Relaxed structures: TaB2

In TaB2, one Ta atom in 18 was replaced by Mg, Cu or Y. All runs used one cell of 54 atoms, in which the atoms and the lattice relaxed.

TaB2 (P-3m1), relaxed in r2SCAN:
{"group": "P-3m1", "cell": {"a": 3.088, "c": 3.313}, "sites": [["B", "2d", "1/3", "2/3", 0.4991], ["Ta", "1a", 0, 0, 0]]}

TaB2 (P-3m1), relaxed in PBEsol:
{"group": "P-3m1", "cell": {"a": 3.083, "c": 3.291}, "sites": [["B", "2d", "1/3", "2/3", 0.4991], ["Ta", "1a", 0, 0, 0]]}

TaB2 (P-3m1), relaxed in r2SCAN+SOC:
{"group": "P-3m1", "cell": {"a": 3.086, "c": 3.313}, "sites": [["B", "2d", "1/3", "2/3", 0.4992], ["Ta", "1a", 0, 0, 0]]}

Mg substituting for Ta in TaB2 (P-3m1), 1 in 18, relaxed in r2SCAN:
{"group": "R-3m", "cell": {"a": 9.248, "c": 19.925}, "sites": [["B", "18h", 0.1101, 0.555, 0.4166], ["B", "18h", 0.1105, 0.2209, 0.9172], ["B", "18h", 0.1105, 0.2209, 0.0828], ["B", "18h", 0.1107, 0.5553, 0.2503], ["B", "18h", 0.1108, 0.5554, 0.9165], ["B", "18h", 0.111, 0.2219, 0.4173], ["Mg", "3a", 0, 0, 0], ["Ta", "3b", 0, 0, 0.5], ["Ta", "6c", 0, 0, 0.1685], ["Ta", "6c", 0, 0, 0.3332], ["Ta", "18f", 0, 0.3346, 0], ["Ta", "18g", 0, 0.3327, 0.5]]}

Mg substituting for Ta in TaB2 (P-3m1), 1 in 18, relaxed in PBEsol:
{"group": "R-3m", "cell": {"a": 9.236, "c": 19.79}, "sites": [["B", "18h", 0.1102, 0.5551, 0.4166], ["B", "18h", 0.1106, 0.2211, 0.9171], ["B", "18h", 0.1106, 0.2211, 0.0829], ["B", "18h", 0.1107, 0.5553, 0.2503], ["B", "18h", 0.1109, 0.5554, 0.9166], ["B", "18h", 0.111, 0.222, 0.4173], ["Mg", "3a", 0, 0, 0], ["Ta", "3b", 0, 0, 0.5], ["Ta", "6c", 0, 0, 0.1682], ["Ta", "6c", 0, 0, 0.3333], ["Ta", "18f", 0, 0.3344, 0], ["Ta", "18g", 0, 0.3328, 0.5]]}

Mg substituting for Ta in TaB2 (P-3m1), 1 in 18, relaxed in r2SCAN+SOC:
{"group": "R-3m", "cell": {"a": 9.243, "c": 19.93}, "sites": [["B", "18h", 0.11, 0.555, 0.4166], ["B", "18h", 0.1105, 0.2209, 0.9172], ["B", "18h", 0.1105, 0.2209, 0.0828], ["B", "18h", 0.1107, 0.5553, 0.2503], ["B", "18h", 0.1108, 0.5554, 0.9166], ["B", "18h", 0.1109, 0.2219, 0.4173], ["Mg", "3a", 0, 0, 0], ["Ta", "3b", 0, 0, 0.5], ["Ta", "6c", 0, 0, 0.1685], ["Ta", "6c", 0, 0, 0.3332], ["Ta", "18f", 0, 0.3347, 0], ["Ta", "18g", 0, 0.3327, 0.5]]}

Cu substituting for Ta in TaB2 (P-3m1), 1 in 18, relaxed in r2SCAN:
54
Lattice="-4.6214 -2.6711 -6.6314 -4.6244 2.6774 6.6309 -0.0039 5.3471 -6.6306" pbc="T T T"
Ta -4.637 2.704 -9.903
B -4.634 -0.891 -8.267
B -4.632 0.896 -8.287
B -6.174 1.794 -8.292
B -3.089 1.796 -8.288
B -6.184 3.586 -8.282
B -3.082 3.589 -8.284
B -7.72 4.481 -8.299
B -4.634 4.476 -8.285
B -1.542 4.486 -8.277
Ta -3.096 0.008 -6.63
Ta -4.629 2.687 -6.636
Ta -1.563 2.659 -6.63
B -4.634 -0.891 -4.994
B -4.631 0.902 -4.977
B -6.168 1.798 -4.956
B -3.094 1.8 -4.96
B -6.179 3.583 -4.981
B -3.086 3.585 -4.981
B -7.72 4.481 -4.962
B -4.634 4.469 -4.957
B -1.54 4.486 -4.985
Ta -6.174 0.029 -3.307
Ta -3.095 0.026 -3.311
Ta -7.711 2.699 -3.316
Ta -4.635 2.694 -3.312
Ta -1.56 2.695 -3.319
Ta -6.177 5.369 -3.313
Ta -3.1 5.364 -3.312
B -4.634 0.91 -1.665
B -6.173 3.578 -1.67
B -3.094 3.572 -1.671
B -4.639 6.25 -1.68
B -7.736 0.907 -1.636
B -1.533 0.901 -1.633
B -6.181 1.795 -1.645
B -3.087 1.793 -1.647
B -4.634 4.471 -1.646
Ta -6.164 0.013 0.004
Ta -3.085 0.015 0.004
Ta -4.634 2.68 0.01
Ta -1.544 2.675 0.002
Ta -3.06 5.301 0.002
Cu -4.466 7.55 0.002
B -7.736 0.909 1.646
B -1.532 0.902 1.642
B -4.634 0.904 1.66
B -6.187 1.794 1.659
B -3.082 1.791 1.661
B -6.179 3.581 1.661
B -3.088 3.576 1.665
B -4.634 4.477 1.656
B -4.638 6.252 1.689
Ta -4.639 2.701 3.277

Cu substituting for Ta in TaB2 (P-3m1), 1 in 18, relaxed in PBEsol:
54
Lattice="-4.6146 -2.6673 -6.5848 -4.6173 2.673 6.5844 -0.0035 5.3391 -6.5841" pbc="T T T"
Ta -4.629 2.697 -9.841
B -4.627 -0.889 -8.21
B -4.624 0.895 -8.228
B -6.164 1.792 -8.233
B -3.084 1.793 -8.23
B -6.173 3.579 -8.223
B -3.077 3.581 -8.225
B -7.708 4.472 -8.239
B -4.626 4.468 -8.227
B -1.538 4.477 -8.22
Ta -3.091 0.008 -6.583
Ta -4.622 2.683 -6.588
Ta -1.559 2.656 -6.583
B -4.626 -0.889 -4.958
B -4.624 0.899 -4.943
B -6.159 1.794 -4.922
B -3.089 1.796 -4.925
B -6.169 3.577 -4.946
B -3.081 3.578 -4.947
B -7.708 4.473 -4.929
B -4.626 4.461 -4.923
B -1.537 4.477 -4.949
Ta -6.164 0.026 -3.284
Ta -3.089 0.024 -3.288
Ta -7.7 2.693 -3.292
Ta -4.627 2.688 -3.289
Ta -1.556 2.69 -3.295
Ta -6.167 5.358 -3.29
Ta -3.093 5.355 -3.289
B -4.626 0.907 -1.653
B -6.163 3.571 -1.657
B -3.089 3.567 -1.658
B -4.63 6.24 -1.665
B -7.723 0.904 -1.625
B -1.531 0.9 -1.622
B -6.172 1.791 -1.633
B -3.082 1.789 -1.635
B -4.627 4.463 -1.634
Ta -6.156 0.013 0.004
Ta -3.081 0.014 0.004
Ta -4.627 2.677 0.008
Ta -1.542 2.672 0.002
Ta -3.06 5.3 0.002
Cu -4.481 7.57 0.002
B -7.722 0.905 1.635
B -4.626 0.902 1.649
B -1.53 0.901 1.632
B -6.176 1.791 1.647
B -3.077 1.788 1.649
B -6.169 3.575 1.65
B -4.626 4.469 1.644
B -3.084 3.57 1.653
B -4.63 6.241 1.674
Ta -4.63 2.695 3.262

Cu substituting for Ta in TaB2 (P-3m1), 1 in 18, relaxed in r2SCAN+SOC:
54
Lattice="-4.6189 -2.6692 -6.633 -4.6221 2.6758 6.6325 -0.0042 5.3437 -6.6322" pbc="T T T"
Ta -4.636 2.702 -9.906
B -4.633 -0.891 -8.269
B -4.63 0.896 -8.289
B -6.171 1.793 -8.293
B -3.088 1.795 -8.29
B -6.181 3.584 -8.284
B -3.081 3.586 -8.286
B -7.716 4.478 -8.302
B -4.632 4.473 -8.287
B -1.541 4.484 -8.278
Ta -3.094 0.008 -6.631
Ta -4.627 2.685 -6.638
Ta -1.562 2.659 -6.632
B -4.632 -0.89 -4.995
B -4.629 0.901 -4.979
B -6.165 1.797 -4.956
B -3.093 1.799 -4.96
B -6.175 3.581 -4.982
B -3.085 3.582 -4.983
B -7.716 4.478 -4.962
B -4.632 4.466 -4.957
B -1.539 4.484 -4.987
Ta -6.171 0.029 -3.308
Ta -3.094 0.026 -3.312
Ta -7.708 2.697 -3.316
Ta -4.633 2.692 -3.313
Ta -1.56 2.693 -3.32
Ta -6.175 5.366 -3.314
Ta -3.099 5.361 -3.313
B -4.632 0.909 -1.666
B -6.17 3.576 -1.671
B -3.093 3.57 -1.672
B -4.637 6.247 -1.679
B -7.733 0.906 -1.637
B -1.533 0.901 -1.633
B -6.179 1.794 -1.646
B -3.086 1.791 -1.648
B -4.632 4.468 -1.646
Ta -6.16 0.013 0.004
Ta -3.084 0.015 0.004
Ta -4.632 2.679 0.01
Ta -1.543 2.673 0.002
Ta -3.058 5.296 0.002
Cu -4.45 7.55 0.002
B -7.732 0.908 1.646
B -1.532 0.901 1.642
B -4.632 0.904 1.66
B -6.184 1.793 1.66
B -3.081 1.79 1.662
B -6.176 3.58 1.661
B -3.087 3.574 1.665
B -4.632 4.475 1.656
B -4.637 6.248 1.688
Ta -4.637 2.7 3.279

Y substituting for Ta in TaB2 (P-3m1), 1 in 18, relaxed in r2SCAN:
{"group": "R-3m", "cell": {"a": 9.287, "c": 20.031}, "sites": [["B", "18h", 0.1082, 0.5541, 0.5817], ["B", "18h", 0.1083, 0.5542, 0.7517], ["B", "18h", 0.1107, 0.2213, 0.5834], ["B", "18h", 0.1108, 0.2216, 0.7503], ["B", "18h", 0.1109, 0.2219, 0.4174], ["B", "18h", 0.1111, 0.2221, 0.2499], ["Ta", "3b", 0, 0, 0.5], ["Ta", "6c", 0, 0, 0.1678], ["Ta", "6c", 0, 0, 0.3339], ["Ta", "18f", 0, 0.3362, 0], ["Ta", "18g", 0, 0.3321, 0.5], ["Y", "3a", 0, 0, 0]]}

Y substituting for Ta in TaB2 (P-3m1), 1 in 18, relaxed in PBEsol:
{"group": "R-3m", "cell": {"a": 9.274, "c": 19.875}, "sites": [["B", "18h", 0.1084, 0.5542, 0.5818], ["B", "18h", 0.1085, 0.5542, 0.7515], ["B", "18h", 0.1107, 0.2213, 0.5834], ["B", "18h", 0.1108, 0.2216, 0.7503], ["B", "18h", 0.111, 0.2219, 0.4173], ["B", "18h", 0.1111, 0.2221, 0.2499], ["Ta", "3b", 0, 0, 0.5], ["Ta", "6c", 0, 0, 0.1675], ["Ta", "6c", 0, 0, 0.3338], ["Ta", "18f", 0, 0.3356, 0], ["Ta", "18g", 0, 0.3322, 0.5], ["Y", "3a", 0, 0, 0]]}

Y substituting for Ta in TaB2 (P-3m1), 1 in 18, relaxed in r2SCAN+SOC:
{"group": "R-3m", "cell": {"a": 9.281, "c": 20.036}, "sites": [["B", "18h", 0.1082, 0.5541, 0.5817], ["B", "18h", 0.1083, 0.5542, 0.7517], ["B", "18h", 0.1107, 0.2213, 0.5834], ["B", "18h", 0.1108, 0.2216, 0.7503], ["B", "18h", 0.1109, 0.2219, 0.4174], ["B", "18h", 0.111, 0.2221, 0.2499], ["Ta", "3b", 0, 0, 0.5], ["Ta", "6c", 0, 0, 0.1678], ["Ta", "6c", 0, 0, 0.3339], ["Ta", "18f", 0, 0.3362, 0], ["Ta", "18g", 0, 0.3321, 0.5], ["Y", "3a", 0, 0, 0]]}
